Relaxed structures: SrCl2

The outermost plane of Cl on both faces of a (010) film of SrCl2 was replaced by F, Br or I. The film has 12 atoms in its cell. They relaxed, at the in-plane lattice that an earlier step gave it.

A (010) film of SrCl2, about 13 Å thick, relaxed in PBEsol (GPAW):
12
Lattice="4.4441 0 0 0 6.5779 0 0 0 25.3392" pbc="T T F"
Cl 2.222 1.251 6.564
Sr 0 0.108 7.803
Cl 2.222 4.99 8.685
Cl 0 1.797 10.084
Sr 2.222 3.374 11.035
Cl 0 4.925 12.003
Cl 2.222 1.636 13.337
Sr 0 0.085 14.304
Cl 2.222 5.086 15.255
Cl 0 1.701 16.654
Sr 2.222 3.397 17.537
Cl 0 4.54 18.776

A (010) film of SrCl2, about 13 Å thick, relaxed in PBE (CP2K):
12
Lattice="4.4441 0 0 0 6.5779 0 0 0 25.3392" pbc="T T F"
Cl 2.222 1.198 6.174
Sr 0 0.128 7.518
Cl 2.222 5.03 8.561
Cl 0 1.831 9.841
Sr 2.222 3.379 10.942
Cl 0 4.879 12.072
Cl 2.222 1.59 13.267
Sr 0 0.09 14.397
Cl 2.222 5.12 15.498
Cl 0 1.741 16.778
Sr 2.222 3.417 17.821
Cl 0 4.487 19.166

A (010) film of SrCl2, about 13 Å thick, with F for the outermost Cl, relaxed in PBEsol (GPAW):
12
Lattice="4.4441 0 0 0 6.5779 0 0 0 25.2098" pbc="T T F"
F 2.222 0.871 7.021
Sr 0 0.262 7.735
Cl 2.222 4.904 8.529
Cl 0 1.874 10.054
Sr 2.222 3.485 10.974
Cl 0 5.05 11.914
Cl 2.222 1.761 13.296
Sr 0 0.196 14.236
Cl 2.222 5.163 15.156
Cl 0 1.615 16.681
Sr 2.222 3.551 17.475
F 0 4.16 18.189

A (010) film of SrCl2, about 13 Å thick, with F for the outermost Cl, relaxed in PBE (CP2K):
12
Lattice="4.4441 0 0 0 6.5779 0 0 0 25.2098" pbc="T T F"
F 2.222 0.866 6.694
Sr 0 0.286 7.476
Cl 2.222 4.922 8.395
Cl 0 1.871 9.857
Sr 2.222 3.485 10.883
Cl 0 5.016 11.966
Cl 2.222 1.727 13.244
Sr 0 0.196 14.326
Cl 2.222 5.16 15.353
Cl 0 1.633 16.814
Sr 2.222 3.575 17.734
F 0 4.155 18.516

A (010) film of SrCl2, about 13 Å thick, with Br for the outermost Cl, relaxed in PBEsol (GPAW):
12
Lattice="4.4441 0 0 0 6.5779 0 0 0 25.2098" pbc="T T F"
Br 2.222 1.408 6.405
Sr 0 0.065 7.772
Cl 2.222 4.977 8.634
Cl 0 1.751 10.056
Sr 2.222 3.34 10.977
Cl 0 4.904 11.922
Cl 2.222 1.615 13.288
Sr 0 0.051 14.233
Cl 2.222 5.04 15.154
Cl 0 1.688 16.576
Sr 2.222 3.354 17.438
Br 0 4.697 18.805

A (010) film of SrCl2, about 13 Å thick, with Br for the outermost Cl, relaxed in PBE (CP2K):
12
Lattice="4.4441 0 0 0 6.5779 0 0 0 25.2098" pbc="T T F"
Br 2.222 1.319 5.942
Sr 0 0.088 7.466
Cl 2.222 5.025 8.505
Cl 0 1.804 9.786
Sr 2.222 3.351 10.879
Cl 0 4.858 12.001
Cl 2.222 1.569 13.208
Sr 0 0.062 14.331
Cl 2.222 5.093 15.424
Cl 0 1.736 16.705
Sr 2.222 3.377 17.743
Br 0 4.608 19.268

A (010) film of SrCl2, about 13 Å thick, with I for the outermost Cl, relaxed in PBEsol (GPAW):
12
Lattice="4.4441 0 0 0 6.5779 0 0 0 25.2098" pbc="T T F"
I 2.222 1.58 6.17
Sr 0 0.017 7.764
Cl 2.222 4.993 8.665
Cl 0 1.713 10.042
Sr 2.222 3.293 10.974
Cl 0 4.848 11.934
Cl 2.222 1.559 13.275
Sr 0 0.004 14.236
Cl 2.222 5.002 15.168
Cl 0 1.705 16.545
Sr 2.222 3.306 17.446
I 0 4.869 19.04

A (010) film of SrCl2, about 13 Å thick, with I for the outermost Cl, relaxed in PBE (CP2K):
12
Lattice="4.4441 0 0 0 6.5779 0 0 0 25.2098" pbc="T T F"
I 2.222 1.484 5.714
Sr 0 0.036 7.47
Cl 2.222 5.032 8.528
Cl 0 1.772 9.779
Sr 2.222 3.308 10.878
Cl 0 4.813 12.007
Cl 2.222 1.524 13.203
Sr 0 0.019 14.332
Cl 2.222 5.06 15.43
Cl 0 1.743 16.682
Sr 2.222 3.325 17.74
I 0 4.773 19.495
